Relaxed structures: Hg2Zn4Se3Te3

Shear strain was applied to Hg2Zn4Se3Te3 between [11-20] and [0001]. The strain is the decrease of the right angle between them, in hundredths of a radian. Indices refer to the conventional cell of the ordered crystal (P3m1). Only the atoms relaxed in the strained cells.

Hg2Zn4Se3Te3 (P3m1), +2.25% shear strain between [11-20] and [0001], relaxed in PBEsol:
12
Lattice="2.1164 0.0238 3.6657 2.1164 0.0238 -3.6657 0.2363 21.002 0" pbc="T T T"
Te 2.158 2.247 -1.223
Zn 2.195 7.189 -1.221
Se 2.224 9.621 -1.223
Zn 2.288 14.332 -1.221
Se 2.311 16.778 -1.222
Zn 2.323 20.618 -1.221
Hg 4.267 3.551 -0.001
Te 0.083 6.254 0.001
Hg 4.33 10.656 -0.001
Te 0.176 13.388 0.001
Zn 4.426 17.506 0
Se 4.444 19.957 0.001

Hg2Zn4Se3Te3 (P3m1), +4.5% shear strain between [11-20] and [0001], relaxed in PBEsol:
12
Lattice="2.1164 0.0476 3.6657 2.1164 0.0476 -3.6657 0.4727 21.002 0" pbc="T T T"
Te 2.198 2.27 -1.225
Zn 2.274 7.213 -1.22
Se 2.333 9.645 -1.225
Zn 2.459 14.356 -1.219
Se 2.505 16.802 -1.224
Zn 2.53 20.642 -1.22
Hg 4.301 3.599 -0.002
Te 0.168 6.255 0.003
Hg 4.429 10.704 -0.004
Te 0.351 13.387 0.003
Zn 4.618 17.553 -0.001
Se 4.655 20.005 0.003

Hg2Zn4Se3Te3 (P3m1), +6.75% shear strain between [11-20] and [0001], relaxed in PBEsol:
12
Lattice="2.1164 0.0714 3.6657 2.1164 0.0714 -3.6657 0.709 21.002 0" pbc="T T T"
Te 2.232 2.293 -1.232
Zn 2.346 7.238 -1.223
Se 2.435 9.671 -1.236
Zn 2.64 14.379 -1.21
Se 2.707 16.825 -1.221
Zn 2.742 20.666 -1.213
Hg 4.325 3.647 -0.007
Te 0.244 6.255 0.001
Hg 4.52 10.752 -0.015
Te 0.536 13.384 0.013
Zn 4.818 17.6 0.003
Se 4.871 20.053 0.011
